Relaxed structures: NbWS2Se2

In NbWS2Se2, one S atom in 8 was replaced by P or Br. All runs used one cell of 24 atoms, in which the atoms and the lattice relaxed.

P substituting for S in NbWS2Se2 (P-6m2), 1 in 8, relaxed in rev-vdW-DF2 (VASP):
{"group": "P3m1", "cell": {"a": 6.613, "c": 12.528}, "sites": [["Nb", "1a", 0, 0, 0.4999], ["Nb", "3d", 0.5007, 0.0014, 0.5013], ["P", "1a", 0, 0, 0.8761], ["S", "1a", 0, 0, 0.1209], ["S", "3d", 0.003, 0.5015, 0.1209], ["S", "3d", 0.5005, 0.0009, 0.8777], ["Se", "1b", "1/3", "2/3", 0.3631], ["Se", "1b", "1/3", "2/3", 0.6394], ["Se", "3d", 0.3309, 0.1654, 0.64], ["Se", "3d", 0.3338, 0.1669, 0.3618], ["W", "1b", "1/3", "2/3", 0.9985], ["W", "3d", 0.3334, 0.1667, 0.999]]}

Br substituting for S in NbWS2Se2 (P-6m2), 1 in 8, relaxed in rev-vdW-DF2 (VASP):
{"group": "P3m1", "cell": {"a": 6.618, "c": 12.598}, "sites": [["Br", "1a", 0, 0, 0.8614], ["Nb", "1a", 0, 0, 0.4996], ["Nb", "3d", 0.0028, 0.5014, 0.4995], ["S", "1a", 0, 0, 0.1185], ["S", "3d", 0.0008, 0.5004, 0.8804], ["S", "3d", 0.5012, 0.0023, 0.1251], ["Se", "1b", "1/3", "2/3", 0.3608], ["Se", "1b", "1/3", "2/3", 0.6385], ["Se", "3d", 0.3335, 0.1667, 0.3624], ["Se", "3d", 0.3343, 0.1672, 0.6367], ["W", "1b", "1/3", "2/3", 0.0029], ["W", "3d", 0.3416, 0.1708, 0.002]]}
